Relaxed structures: AgAsS

In AgAsS, one As atom in 8 was replaced by Se or Bi. All runs used one cell of 24 atoms, in which the atoms and the lattice relaxed.

AgAsS (Pnma), relaxed in PBEsol (our DFT code):
{"group": "Pnma", "cell": {"a": 11.813, "b": 3.907, "c": 5.9}, "sites": [["Ag", "4c", 0.1677, 0.25, 0.0597], ["As", "4c", 0.013, 0.25, 0.3646], ["S", "4c", 0.1583, 0.75, 0.7977]]}

AgAsS (Pnma), relaxed in SOGGA (VASP):
{"group": "Pnma", "cell": {"a": 11.774, "b": 3.87, "c": 5.886}, "sites": [["Ag", "4c", 0.1669, 0.25, 0.0596], ["As", "4c", 0.0131, 0.25, 0.3639], ["S", "4c", 0.1591, 0.75, 0.7962]]}

AgAsS (Pnma), relaxed in HSEsol (our DFT code):
{"group": "Pnma", "cell": {"a": 12.0, "b": 3.806, "c": 5.946}, "sites": [["Ag", "4c", 0.1649, 0.25, 0.0678], ["As", "4c", 0.0095, 0.25, 0.3644], ["S", "4c", 0.1576, 0.75, 0.7889]]}

Se substituting for As in AgAsS (Pnma), 1 in 8, relaxed in r2SCAN (our DFT code):
24
Lattice="0.0335 4.0359 5.9121 0.0335 -4.0359 5.9121 11.9295 0 0.0686" pbc="T T T"
S 4.123 1.009 1.847
Se 0.099 1.009 2.301
Ag 7.913 1.009 2.675
Ag 4.037 -1.07 3.337
As 11.79 -1.204 3.822
S 7.847 -1.035 4.203
S 1.857 -1.078 4.687
S 1.857 3.096 4.687
As 5.846 -1.02 5.188
As 5.846 3.038 5.188
Ag 9.905 -1.039 5.658
Ag 9.905 3.057 5.658
Ag 2.1 1.009 6.113
Ag 2.123 -3.027 6.306
As 6.142 -3.027 6.734
As 6.156 1.009 6.689
S 10.152 1.009 7.145
S 10.101 -3.027 7.23
S 4.133 1.009 7.628
As 0.258 1.009 8.004
Ag 7.994 1.009 8.513
Ag 4.07 -0.948 9.249
As 11.823 -0.814 9.734
S 7.88 -0.983 10.115

Se substituting for As in AgAsS (Pnma), 1 in 8, relaxed in PBEsol (our DFT code):
24
Lattice="0.0328 4.0207 5.7754 0.0328 -4.0207 5.7754 11.788 0 0.0665" pbc="T T T"
S 4.05 1.005 1.825
Se 0.131 1.005 2.253
Ag 7.852 1.005 2.62
Ag 3.958 -1.055 3.238
As 11.632 -1.189 3.749
S 7.773 -1.03 4.071
S 1.863 -1.072 4.617
S 1.863 3.082 4.617
As 5.755 -1.016 5.057
As 5.755 3.027 5.057
Ag 9.761 -1.04 5.542
Ag 9.761 3.05 5.542
Ag 2.101 1.005 5.96
Ag 2.078 -3.016 6.169
As 6.108 1.005 6.537
As 6.089 -3.016 6.58
S 10.012 1.005 6.941
S 9.964 -3.016 7.028
S 4.07 1.005 7.48
As 0.275 1.005 7.808
Ag 7.931 1.005 8.328
Ag 3.99 -0.955 9.014
As 11.665 -0.822 9.525
S 7.806 -0.98 9.847

Se substituting for As in AgAsS (Pnma), 1 in 8, relaxed in SOGGA (VASP):
24
Lattice="0.0382 3.9972 5.7493 0.0382 -3.9972 5.7493 11.7231 0 0.0775" pbc="T T T"
S 4.023 0.999 1.829
Se 0.138 0.999 2.267
Ag 7.8 0.999 2.637
Ag 3.941 -1.058 3.223
As 11.561 -1.199 3.742
S 7.74 -1.035 4.063
S 1.857 -1.081 4.595
S 1.857 3.08 4.595
As 5.72 -1.017 5.039
As 5.72 3.016 5.039
Ag 9.708 -1.051 5.538
Ag 9.708 3.049 5.538
Ag 2.11 0.999 5.895
Ag 2.06 -2.998 6.16
As 6.091 0.999 6.505
As 6.067 -2.998 6.564
S 9.97 0.999 6.902
S 9.916 -2.998 7.034
S 4.049 0.999 7.435
As 0.3 0.999 7.749
Ag 7.902 0.999 8.286
Ag 3.98 -0.941 8.972
As 11.599 -0.8 9.491
S 7.778 -0.964 9.812

Se substituting for As in AgAsS (Pnma), 1 in 8, relaxed in HSE06 (VASP):
24
Lattice="-0.0043 4.0447 5.9133 -0.0043 -4.0447 5.9133 12.0178 0 -0.008" pbc="T T T"
S 4.165 1.011 1.81
Se 0.058 1.011 2.379
Ag 7.98 1.011 2.672
Ag 4.003 -1.078 3.295
As 11.865 -1.246 3.705
S 7.868 -1.044 4.186
S 1.831 -1.113 4.662
S 1.831 3.135 4.662
As 5.874 -1.026 5.137
As 5.874 3.048 5.137
Ag 10.016 -1.077 5.578
Ag 10.016 3.099 5.578
Ag 2.03 1.011 6.054
Ag 2.026 -3.034 6.359
As 6.13 -3.034 6.715
As 6.135 1.011 6.665
S 10.184 1.011 7.058
S 10.146 -3.034 7.221
S 4.118 1.011 7.567
As 0.195 1.011 7.978
Ag 8.045 1.011 8.477
Ag 3.999 -0.944 9.208
As 11.861 -0.776 9.618
S 7.864 -0.978 10.099

Bi substituting for As in AgAsS (Pnma), 1 in 8, relaxed in r2SCAN (our DFT code):
24
Lattice="0.015 3.963 6.027 0.015 -3.963 6.027 12.0911 0 0.0304" pbc="T T T"
S 4.194 0.991 1.81
Bi 0.25 0.991 2.006
Ag 8.049 0.991 2.706
Ag 4.047 -1.015 3.435
As 11.93 -1.038 3.908
S 7.902 -0.981 4.29
S 1.889 -0.902 4.792
S 1.889 2.883 4.792
As 5.908 -0.99 5.266
As 5.908 2.971 5.266
Ag 10.037 -0.908 5.682
Ag 10.037 2.889 5.682
Ag 2.573 -2.972 5.976
Ag 1.977 0.991 6.512
As 6.219 -2.972 6.878
As 6.176 0.991 6.876
S 10.017 -2.972 7.157
S 10.205 0.991 7.39
S 4.159 0.991 7.828
As 0.127 0.991 8.326
Ag 8.034 0.991 8.722
Ag 4.062 -0.966 9.462
As 11.945 -0.944 9.935
S 7.917 -1.001 10.317

Bi substituting for As in AgAsS (Pnma), 1 in 8, relaxed in PBEsol (our DFT code):
24
Lattice="0.0131 3.9822 5.8839 0.0131 -3.9822 5.8839 11.893 0 0.0263" pbc="T T T"
S 4.114 0.996 1.795
Bi 0.283 0.996 1.961
Ag 7.928 0.996 2.662
Ag 3.959 -1.006 3.323
As 11.711 -1.047 3.825
S 7.787 -0.987 4.14
S 1.88 -0.91 4.72
S 1.88 2.901 4.72
As 5.782 -0.995 5.14
As 5.782 2.986 5.14
Ag 9.835 -0.927 5.571
Ag 9.835 2.918 5.571
Ag 2.519 -2.987 5.829
Ag 1.989 0.996 6.337
As 6.148 -2.987 6.701
As 6.104 0.996 6.706
S 9.841 -2.987 6.959
S 10.011 0.996 7.157
S 4.082 0.996 7.69
As 0.143 0.996 8.109
Ag 7.922 0.996 8.534
Ag 3.972 -0.985 9.207
As 11.724 -0.944 9.709
S 7.8 -1.004 10.024

Bi substituting for As in AgAsS (Pnma), 1 in 8, relaxed in SOGGA (VASP):
24
Lattice="0.0179 3.9579 5.8497 0.0179 -3.9579 5.8497 11.843 0 0.0359" pbc="T T T"
S 4.093 0.989 1.781
Bi 0.32 0.989 1.913
Ag 7.92 0.989 2.646
Ag 3.936 -0.998 3.317
As 11.649 -1.018 3.805
S 7.754 -0.973 4.128
S 1.862 -0.887 4.699
S 1.862 2.866 4.699
As 5.747 -0.989 5.124
As 5.747 2.968 5.124
Ag 9.79 -0.903 5.553
Ag 9.79 2.882 5.553
Ag 2.594 -2.968 5.709
Ag 1.983 0.989 6.325
As 6.141 -2.968 6.669
As 6.088 0.989 6.676
S 9.826 -2.968 6.913
S 9.96 0.989 7.147
S 4.067 0.989 7.657
As 0.145 0.989 8.076
Ag 7.878 0.989 8.512
Ag 3.954 -0.981 9.167
As 11.667 -0.961 9.655
S 7.772 -1.006 9.978

Bi substituting for As in AgAsS (Pnma), 1 in 8, relaxed in HSEsol (our DFT code):
24
Lattice="0.0116 3.8997 5.9377 0.0116 -3.8997 5.9377 12.069 0 0.0231" pbc="T T T"
S 4.184 0.975 1.774
Bi 0.229 0.975 1.98
Ag 8.016 0.975 2.65
Ag 4.039 -0.994 3.387
As 11.924 -1.024 3.851
S 7.893 -0.968 4.227
S 1.895 -0.886 4.709
S 1.895 2.836 4.709
As 5.907 -0.975 5.178
As 5.907 2.925 5.178
Ag 10.019 -0.907 5.578
Ag 10.019 2.857 5.578
Ag 2.51 -2.925 5.934
Ag 1.973 0.975 6.427
As 6.192 -2.925 6.77
As 6.152 0.975 6.772
S 9.99 -2.925 7.066
S 10.185 0.975 7.273
S 4.146 0.975 7.7
As 0.116 0.975 8.195
Ag 8.026 0.975 8.566
Ag 4.05 -0.956 9.325
As 11.935 -0.926 9.789
S 7.905 -0.982 10.165

Bi substituting for As in AgAsS (Pnma), 1 in 8, relaxed in HSE06 (VASP):
24
Lattice="0.0087 3.9501 6.0508 0.0087 -3.9501 6.0508 12.2115 0 0.0176" pbc="T T T"
S 4.247 0.988 1.778
Bi 0.209 0.988 2.051
Ag 8.093 0.988 2.709
Ag 4.09 -1.005 3.43
As 12.072 -1.05 3.916
S 7.965 -0.981 4.321
S 1.905 -0.911 4.781
S 1.905 2.886 4.781
As 5.979 -0.987 5.28
As 5.979 2.962 5.28
Ag 10.141 -0.94 5.692
Ag 10.141 2.915 5.692
Ag 2.52 -2.963 6.054
Ag 1.99 0.988 6.528
As 6.253 -2.963 6.879
As 6.221 0.988 6.885
S 10.108 -2.963 7.229
S 10.326 0.988 7.414
S 4.215 0.988 7.822
As 0.112 0.988 8.355
Ag 8.126 0.988 8.733
Ag 4.098 -0.97 9.481
As 12.081 -0.925 9.967
S 7.974 -0.994 10.371
